TiCrMo (Imma)

This crystal was derived from TiCr2 (Fd-3m) by replacing 50% of the Cr by Mo in an ordered pattern.

Method
Our DFT code relaxed the cell in r2SCAN, with our DFT code's soft PAW datasets, plane waves to 500 eV, Gaussian smearing of 0.1 eV. A copy was also relaxed with the hybrid HSE06 (our DFT code) and PBEsol (our DFT code).

Computing times, on virtual CPUs of a shared AMD EPYC server
Method | k-points | One run
r2SCAN (our DFT code) | 10×10×10 | 96 s on 1 CPU
r2SCAN (VASP) | 10×10×10 | not given
PBEsol (our DFT code) | 10×10×10 | 49 s on 1 CPU
r2SCAN (our DFT code, second run) | 10×10×10 | 47 s on 1 CPU
OFR2 (VASP) | 10×10×10 | not given
HSE06 (our DFT code) | 8×8×8 | 60 s on 6 CPUs
HSEsol (our DFT code) | 8×8×8 | 59 s on 6 CPUs
PBEsol+DMFT (w2dynamics) | 10×10×10 | not given
One run is the wall time to compute the 6-atom cell from scratch, at fixed geometry with those k-points, plus any analysis of its bands, orbitals and charges, which differs between methods. DMFT's k-points and times are for primitive cells, which can have fewer atoms, and one run covers its bands and all the iterations of its loop.

The properties listed below are for a state with no moment on Cr. HSE06 tends to make a metal's bands too wide and its moments too large, so a GGA is often nearer to measurement. The density of states is a broadened average over interpolated bands, and can be 20% or more from the value at the Fermi level itself.

Structure
The crystal is orthorhombic (Imma). Its primitive cell in POSCAR format:
TiCrMo
1.0
-0.0736 3.5699 3.5356
3.5699 -0.0736 3.5356
3.4963 3.4963 0
Ti Cr Mo
2 2 2
Direct
0.7521 0.7521 0.7479
0.4979 0.4979 0.5021
0.125 0.125 0.125
0.125 0.125 0.625
0.625 0.125 0.125
0.125 0.625 0.125

Stability
At 0 K, r2SCAN finds no imaginary vibration at the zone centre. In r2SCAN it is unstable against its elements.

Properties
Property | Method and value
Formation energy (eV/atom) | r2SCAN gives 0.065, HSE06 gives 0.340, PBEsol gives −0.028
Volume per atom (Å³) | r2SCAN gives 15.01, HSE06 gives 14.77, PBEsol gives 14.71
Bulk modulus (GPa) | HSE06 gives 219, PBEsol gives 209
Density of states within 0.4 eV of E_F (states/eV per atom) | r2SCAN gives 0.64, HSE06 gives 0.44, PBEsol gives 0.71
Shear modulus (GPa) | HSE06 gives 76, PBEsol gives 69
Debye temperature from elasticity (K) | HSE06 gives 439, PBEsol gives 419

It has no band gap in r2SCAN, and the states at the Fermi level are mainly Cr d, Ti d and Mo d. It has none in HSE06 or HSEsol either. Dynamical mean-field theory (PBEsol+DMFT in w2dynamics; U = 4.5 eV and J = 0.7 eV on Cr d; U = 3.2 eV and J = 0.53 eV on Mo d; U = 3.7 eV and J = 0.57 eV on Ti d) describes the paramagnet at 600 K. Such results depend on U and J. The paramagnet is a Fermi liquid. It has a mass enhancement of 1.2 and no large unscreened d moment.